Relaxed structures: Sr2GeO4

Biaxial strain was applied to Sr2GeO4 in the (010) plane. Positive strain is tensile. Indices refer to the conventional cell of the ordered crystal (Ama2). The atoms and the rest of the lattice relaxed, so that the only stress is the imposed one.

Sr2GeO4 (Ama2), relaxed in r2SCAN:
{"group": "Ama2", "cell": {"a": 7.916, "b": 9.329, "c": 5.881}, "sites": [["Ge", "4b", 0.25, 0.3048, 0.0046], ["O", "4b", 0.25, 0.1307, 0.8906], ["O", "4b", 0.25, 0.4311, 0.7793], ["O", "8c", 0.0717, 0.3143, 0.184], ["Sr", "4a", 0, 0, 0.9973], ["Sr", "4b", 0.25, 0.1704, 0.4951]]}

Sr2GeO4 (Ama2), -1% biaxial strain in the (010) plane, relaxed in r2SCAN:
{"group": "Ama2", "cell": {"a": 7.836, "b": 9.47, "c": 5.822}, "sites": [["Ge", "4b", 0.25, 0.3071, 0.0041], ["O", "4b", 0.25, 0.1343, 0.8952], ["O", "4b", 0.25, 0.4311, 0.7765], ["O", "8c", 0.0701, 0.3183, 0.1846], ["Sr", "4a", 0, 0, 0.9958], ["Sr", "4b", 0.25, 0.1702, 0.4942]]}

Sr2GeO4 (Ama2), -1% biaxial strain in the (010) plane, relaxed in PBEsol:
{"group": "Ama2", "cell": {"a": 7.794, "b": 9.435, "c": 5.792}, "sites": [["Ge", "4b", 0.25, 0.3071, 0.004], ["O", "4b", 0.25, 0.133, 0.8929], ["O", "4b", 0.25, 0.4332, 0.7754], ["O", "8c", 0.0685, 0.3173, 0.1871], ["Sr", "4a", 0, 0, 0.9954], ["Sr", "4b", 0.25, 0.1705, 0.4932]]}

Sr2GeO4 (Ama2), -2% biaxial strain in the (010) plane, relaxed in r2SCAN:
{"group": "Ama2", "cell": {"a": 7.757, "b": 9.617, "c": 5.763}, "sites": [["Ge", "4b", 0.25, 0.3091, 0.0035], ["O", "4b", 0.25, 0.1376, 0.9004], ["O", "4b", 0.25, 0.4307, 0.7734], ["O", "8c", 0.0685, 0.322, 0.1849], ["Sr", "4a", 0, 0, 0.9945], ["Sr", "4b", 0.25, 0.17, 0.4933]]}

Sr2GeO4 (Ama2), -2% biaxial strain in the (010) plane, relaxed in PBEsol:
{"group": "Ama2", "cell": {"a": 7.715, "b": 9.584, "c": 5.733}, "sites": [["Ge", "4b", 0.25, 0.3091, 0.0033], ["O", "4b", 0.25, 0.1364, 0.8982], ["O", "4b", 0.25, 0.4328, 0.7725], ["O", "8c", 0.0668, 0.321, 0.1874], ["Sr", "4a", 0, 0, 0.994], ["Sr", "4b", 0.25, 0.1704, 0.4923]]}

Sr2GeO4 (Ama2), -3% biaxial strain in the (010) plane, relaxed in r2SCAN:
{"group": "Ama2", "cell": {"a": 7.678, "b": 9.772, "c": 5.705}, "sites": [["Ge", "4b", 0.25, 0.3108, 0.0029], ["O", "4b", 0.25, 0.1405, 0.9065], ["O", "4b", 0.25, 0.4298, 0.7702], ["O", "8c", 0.0667, 0.3254, 0.185], ["Sr", "4a", 0, 0, 0.9932], ["Sr", "4b", 0.25, 0.1698, 0.4922]]}

Sr2GeO4 (Ama2), -3% biaxial strain in the (010) plane, relaxed in PBEsol:
{"group": "Ama2", "cell": {"a": 7.636, "b": 9.734, "c": 5.675}, "sites": [["Ge", "4b", 0.25, 0.3108, 0.0026], ["O", "4b", 0.25, 0.1392, 0.9038], ["O", "4b", 0.25, 0.4324, 0.7698], ["O", "8c", 0.0651, 0.324, 0.1875], ["Sr", "4a", 0, 0, 0.9927], ["Sr", "4b", 0.25, 0.1702, 0.4911]]}

Sr2GeO4 (Ama2), -3% biaxial strain in the (010) plane, other dimensions held, relaxed in r2SCAN:
{"group": "Ama2", "cell": {"a": 7.678, "b": 9.329, "c": 5.705}, "sites": [["Ge", "4b", 0.25, 0.3067, 0.0035], ["O", "4b", 0.25, 0.1321, 0.8947], ["O", "4b", 0.25, 0.4316, 0.7732], ["O", "8c", 0.0664, 0.3174, 0.1852], ["Sr", "4a", 0, 0, 0.0013], ["Sr", "4b", 0.25, 0.1698, 0.492]]}

Sr2GeO4 (Ama2), -3% biaxial strain in the (010) plane, other dimensions held, relaxed in PBEsol:
{"group": "Ama2", "cell": {"a": 7.636, "b": 9.294, "c": 5.675}, "sites": [["Ge", "4b", 0.25, 0.3065, 0.0033], ["O", "4b", 0.25, 0.1306, 0.8924], ["O", "4b", 0.25, 0.4336, 0.7722], ["O", "8c", 0.0647, 0.3162, 0.1875], ["Sr", "4a", 0, 0, 0.0011], ["Sr", "4b", 0.25, 0.1702, 0.4911]]}
